Computed properties of La4C4S3O (Cm)

La4C4S3O was built from LaCO (C2/m) by replacing 75% of the O by S in an ordered pattern.

The geometry is from r2SCAN (our DFT code, 500 eV cutoff) under symmetry constraints. Single-point runs followed with the hybrid HSE06 (VASP). Values from PBEsol (our DFT code) follow a separate relaxation.

Computing times, on virtual CPUs of a shared AMD EPYC server
Method | k-points | One run
r2SCAN (our DFT code) | 7×4×7 | 3.5 min on 1 CPU
PBEsol (our DFT code) | 7×4×7 | 1.9 min on 1 CPU
r2SCAN+D3(BJ) (our DFT code) | 7×4×7 | 2.7 min on 1 CPU
HSE06 (VASP) | 4×2×4 | not given
RS-DDH+SOC (our DFT code) | 4×2×4 | 5.4 min on 4 CPUs
One run is the wall time to compute the 12-atom cell from scratch, at fixed geometry with those k-points, plus any analysis of its bands, orbitals and charges, which differs between methods. One run of RS-DDH+SOC (our DFT code) leaves out the run for its permittivity.

An atom moved by 1.0 Å as the cell relaxed, so its bonds may not be those that it was built with. The formation energy's elemental references include diamond-cubic C and the S8 molecule.

Monoclinic, Cm (No. 8), with a = 17.426 Å, b = 4.201 Å, c = 7.881 Å, β = 114.9°
C 2a (0.7652, 0, 0.190), 2a (0.2122, 0, 0.668), 2a (0.7414, 0, 0.320), 2a (0.2810, 0, 0.811)
S 2a (0.5684, 0, 0.763), 2a (0.0666, 0, 0.184), 2a (0.4300, 0, 0.288)
O 2a (0.8929, 0, 0.731)
La 2a (0.8853, 0, 0.018), 2a (0.3768, 0, 0.584), 2a (0.6136, 0, 0.450), 2a (0.1666, 0, 0.992)

At 0 K, r2SCAN finds no imaginary vibration at the zone centre, though PBEsol finds almost no stiffness against one strain.

Band gap (eV): r2SCAN gives 2.28, HSE06 gives 2.96, PBEsol gives 1.85
Formation energy (eV/atom): r2SCAN gives −1.533, PBEsol gives −1.236
Volume per atom (Å³): r2SCAN gives 21.80, PBEsol gives 20.86
Mean static permittivity: r2SCAN gives 16.6, PBEsol gives 16.9
Harmonic-mean electron mass (m_e): r2SCAN gives 2.308

In r2SCAN the gap is indirect.